Relaxed structures: LuAu

The amount of Zr in LuAu was varied, by putting it in place of one Lu atom in cells of 32, 16 and 8 atoms. In each cell the atoms and the lattice relaxed.

Zr substituting for Lu in LuAu (Pm-3m), 6.25% Zr, relaxed in PBE (GPAW):
{"group": "Fm-3m", "cell": {"a": 14.123}, "sites": [["Au", "32f", 0.1216, 0.1216, 0.3784], ["Au", "32f", 0.1255, 0.1255, 0.1255], ["Lu", "4a", 0, 0, 0], ["Lu", "8c", 0.25, 0.25, 0.25], ["Lu", "24d", 0, 0.25, 0.25], ["Lu", "24e", 0, 0, 0.2486], ["Zr", "4b", 0, 0, 0.5]]}

Zr substituting for Lu in LuAu (Pm-3m), 12.5% Zr, relaxed in PBE (GPAW):
{"group": "Pm-3m", "cell": {"a": 7.047}, "sites": [["Au", "8g", 0.2452, 0.2452, 0.2452], ["Lu", "1b", 0.5, 0.5, 0.5], ["Lu", "3c", 0, 0.5, 0.5], ["Lu", "3d", 0, 0, 0.5], ["Zr", "1a", 0, 0, 0]]}

Zr substituting for Lu in LuAu (Pm-3m), 25% Zr, relaxed in PBE (GPAW):
{"group": "Im-3m", "cell": {"a": 7.019}, "sites": [["Au", "8c", 0.25, 0.25, 0.25], ["Lu", "6b", 0, 0, 0.5], ["Zr", "2a", 0, 0, 0]]}

Zr substituting for Lu in LuAu (Pm-3m), 25% Zr, relaxed in r2SCAN (VASP):
{"group": "Im-3m", "cell": {"a": 6.974}, "sites": [["Au", "8c", 0.25, 0.25, 0.25], ["Lu", "6b", 0, 0, 0.5], ["Zr", "2a", 0, 0, 0]]}
